Relaxed structures: Au2PbP2

The amount of Al in Au2PbP2 was varied, by putting it in place of one Pb atom in cells of 30 and 20 atoms. In each cell the atoms and the lattice relaxed.

Al substituting for Pb in Au2PbP2 (Cmcm), 16.7% Al, relaxed in PBE (Quantum ESPRESSO):
{"group": "Amm2", "cell": {"a": 11.324, "b": 9.847, "c": 11.499}, "sites": [["Al", "2a", 0, 0, 0.8567], ["Au", "2a", 0, 0, 0.0897], ["Au", "2b", 0.5, 0, 0.5554], ["Au", "4c", 0.2456, 0, 0.3325], ["Au", "4d", 0, 0.1576, 0.6158], ["Au", "4e", 0.5, 0.1653, 0.056], ["Au", "8f", 0.2435, 0.1583, 0.835], ["P", "4c", 0.2038, 0, 0.1308], ["P", "4c", 0.2934, 0, 0.5335], ["P", "8f", 0.2064, 0.1654, 0.6327], ["P", "8f", 0.293, 0.1661, 0.0352], ["Pb", "2b", 0.5, 0, 0.8102], ["Pb", "4d", 0, 0.1756, 0.3593], ["Pb", "4e", 0.5, 0.1658, 0.3104]]}

Al substituting for Pb in Au2PbP2 (Cmcm), 25% Al, relaxed in PBE (Quantum ESPRESSO):
20
Lattice="-1.6161 5.7236 0 6.5535 0.0254 0 -3.2768 -0.0127 -11.3804" pbc="T T T"
Au -3.098 0.024 -11.286
P -1.448 3.432 -10.907
P 1.819 3.436 -10.847
Au -1.454 3.178 -8.566
Pb -1.508 0.257 -8.525
Pb 1.769 0.27 -8.546
Au 1.822 3.191 -8.504
P -1.457 3.423 -6.224
P 1.828 3.445 -6.164
Au 0.179 0.036 -5.785
Au 1.838 5.722 -5.487
P 0.18 2.337 -5.181
P 3.471 2.346 -5.16
Au 0.192 2.77 -2.845
Au 3.451 2.757 -2.845
Al 1.797 4.936 -2.845
Pb -1.539 5.384 -2.845
P 0.18 2.337 -0.509
P 3.471 2.346 -0.53
Au 1.838 5.722 -0.204
